Rb2LaReN4 (I-4)

The starting structure is a calculated one from the Alexandria database (agm004786903).

Method
Structure relaxed by HSE06 in the program VASP. Relaxed separately: r2SCAN (VASP) and the machine-learned potential SevenNet-l3i5.

Computing times, on virtual CPUs of a shared Intel Xeon server
Method | k-points | One run
HSE06 (VASP) | 3×3×3 | 7.3 min on 8 CPUs
r2SCAN (VASP) | 5×5×5 | 4.1 min on 1 CPU
MS-B86bl (VASP) | 5×5×5 | 4.5 min on 1 CPU
HSE12s (VASP) | 3×3×3 | 7.3 min on 4 CPUs
HSE06+BSE (VASP) | 6×6×6 | 57 min on 16 CPUs
SevenNet-l3i5 | n/a | under 1 s on 1 CPU
One run is the wall time to compute the 8-atom cell from scratch, at fixed geometry with those k-points, plus any analysis of its bands, orbitals and charges, which differs between methods. Semilocal runs correct the energies, forces and stresses of HSE06 (VASP) for a coarse k-mesh, and a single run's time leaves them out. The time of a method with +BSE in its name includes its semilocal bands and screening, but not the run whose gap it borrows.

A machine-learned potential finds that this structure, once disturbed, distorts and gains at least 13 meV per atom. The HSE06 k-mesh misses a band edge, which was reached by a step of 0.10 eV along the r2SCAN bands. Spin-orbit coupling is left out of the properties listed below, though the crystal holds Re. The HSE06 k-mesh is coarse, which can put its gap about 0.05 eV off. A review of the runs doubts the band gap from HSE06 (VASP), as the step to a band edge, which was taken from another method's bands, may not hold here.

Properties
Property | Method and value
Band gap (eV) | HSE06 gives 2.92, r2SCAN gives 2.21
Formation energy (eV/atom) | HSE06 gives −0.568, r2SCAN gives −0.751, SevenNet-l3i5 gives −0.633
Volume per atom (Å³) | HSE06 gives 21.84, r2SCAN gives 21.53, SevenNet-l3i5 gives 21.72
Harmonic-mean electron mass (m_e) | r2SCAN gives 0.701
Highest TO phonon at Γ (cm⁻¹) | SevenNet-l3i5 gives 912

In HSE06 the gap is nearly direct; the conduction edge is mainly Re d and La d.

Stability
At 0 K, PBEsol in the program VASP finds it unstable, with imaginary vibration at the zone centre (down to 33i cm⁻¹).

Structure
The crystal is tetragonal (I-4). Its primitive cell in POSCAR format:
Rb2LaReN4
1.0
-3.1396 3.1396 4.4304
3.1396 -3.1396 4.4304
3.1396 3.1396 -4.4304
N Rb La Re
4 2 1 1
Direct
0.5086 0.9315 0.17
0.0685 0.2386 0.5772
0.7614 0.3386 0.83
0.6614 0.4914 0.4228
0 0 0
0.25 0.75 0.5
0.5 0.5 0
0.75 0.25 0.5

Rb has 4 N at 2.93 to 3.16 Å; La has 4 N at 2.35 Å; Re has 4 N at 1.82 Å.